Relaxed structures: WNbS2Se2

In WNbS2Se2, one S atom in 8 (next to 3 W) was replaced by P or Sb. All runs used one cell of 24 atoms, in which the atoms and the lattice relaxed.

P substituting for S (next to 3 W) in WNbS2Se2 (P3m1), 1 in 8, relaxed in PBE+D3(BJ):
{"group": "P3m1", "cell": {"a": 6.601, "c": 12.217}, "sites": [["Nb", "1a", 0, 0, 0.2599], ["Nb", "3d", 0.5015, 0.003, 0.2629], ["P", "1a", 0, 0, 0.6157], ["S", "1b", "1/3", "2/3", 0.3876], ["S", "3d", 0.0003, 0.5002, 0.6158], ["S", "3d", 0.3299, 0.1649, 0.3886], ["Se", "1a", 0, 0, 0.8759], ["Se", "1b", "1/3", "2/3", 0.1213], ["Se", "3d", 0.002, 0.501, 0.8768], ["Se", "3d", 0.3343, 0.1672, 0.1188], ["W", "1b", "1/3", "2/3", 0.7381], ["W", "3d", 0.334, 0.167, 0.7375]]}

Sb substituting for S (next to 3 W) in WNbS2Se2 (P3m1), 1 in 8, relaxed in PBE+D3(BJ):
{"group": "P3m1", "cell": {"a": 6.611, "c": 12.313}, "sites": [["Nb", "1a", 0, 0, 0.255], ["Nb", "3d", 0.002, 0.501, 0.2622], ["S", "1b", "1/3", "2/3", 0.3878], ["S", "3d", 0.0007, 0.5003, 0.6221], ["S", "3d", 0.3282, 0.1641, 0.3848], ["Sb", "1a", 0, 0, 0.5818], ["Se", "1a", 0, 0, 0.8751], ["Se", "1b", "1/3", "2/3", 0.1198], ["Se", "3d", 0.0011, 0.5006, 0.8814], ["Se", "3d", 0.3362, 0.1681, 0.1185], ["W", "1b", "1/3", "2/3", 0.7439], ["W", "3d", 0.339, 0.1695, 0.7432]]}
